Orthorhombic CeAuOS from first principles

This crystal was built from LaAuOS (Cmme) by replacing La by Ce.

How was it computed?
The geometry is from PBEsol (VASP, 520 eV cutoff) under symmetry constraints. Values from the machine-learned potential SevenNet-0 and r2SCAN (VASP) follow a separate relaxation.

Computing times, on virtual CPUs of a shared Intel Xeon server
Method | k-points | One run
PBEsol (VASP) | 10×10×5 | 2.3 min on 12 CPUs
r2SCAN (VASP) | 10×10×5 | 4.1 min on 16 CPUs
mBEEF (VASP) | 10×10×5 | 8.7 min on 4 CPUs
HSE06 (VASP) | 6×6×3 | 68 min on 16 CPUs
SevenNet-0 | n/a | under 1 s on 1 CPU
One run is the wall time to compute the 8-atom cell from scratch, at fixed geometry with those k-points, plus any analysis of its bands, orbitals and charges, which differs between methods.

The formation energy's elemental references include the S8 molecule. PBEsol: Without U the 4f levels lie too near the Fermi level. r2SCAN: Without U the 4f levels lie too near the Fermi level. The density of states is a broadened average over interpolated bands, and can be 20% or more from the value at the Fermi level itself. The spins were started parallel, and another order may lie lower.

What does the calculation predict?
Band gap (eV): PBEsol gives 0.00, r2SCAN gives 0.14
Formation energy (eV/atom): PBEsol gives −1.923, SevenNet-0 gives −1.927, r2SCAN gives −2.168
Spin moment per atom (μB): PBEsol gives 0.22, r2SCAN gives 0.25
Volume per atom (Å³): PBEsol gives 17.51, SevenNet-0 gives 18.30, r2SCAN gives 18.73
Bulk modulus (GPa): SevenNet-0 gives 70
Density of states at E_F (states/eV per atom): PBEsol gives 1.73

It has no band gap in PBEsol, and the states at the Fermi level are mainly Ce f. mBEEF in the program VASP disagrees on the density of states at E_F, giving 0.41 states/eV per atom.

What is known of its stability?
At 0 K, SevenNet-0 finds a vibration that is very soft or unstable.

Where are the atoms?
The crystal is orthorhombic (Cmme). Its primitive cell in extended XYZ format, in Å:
8
Lattice="2.7647 -2.8078 0 2.7647 2.8078 0 0 0 9.0248" pbc="T T T"
O 4.147 0 4.512
O 1.382 0 4.512
S 2.765 1.404 7.044
S 2.765 -1.404 1.98
Ce 2.765 1.404 3.277
Ce 2.765 -1.404 5.747
Au 1.382 -1.404 0
Au 1.382 1.404 0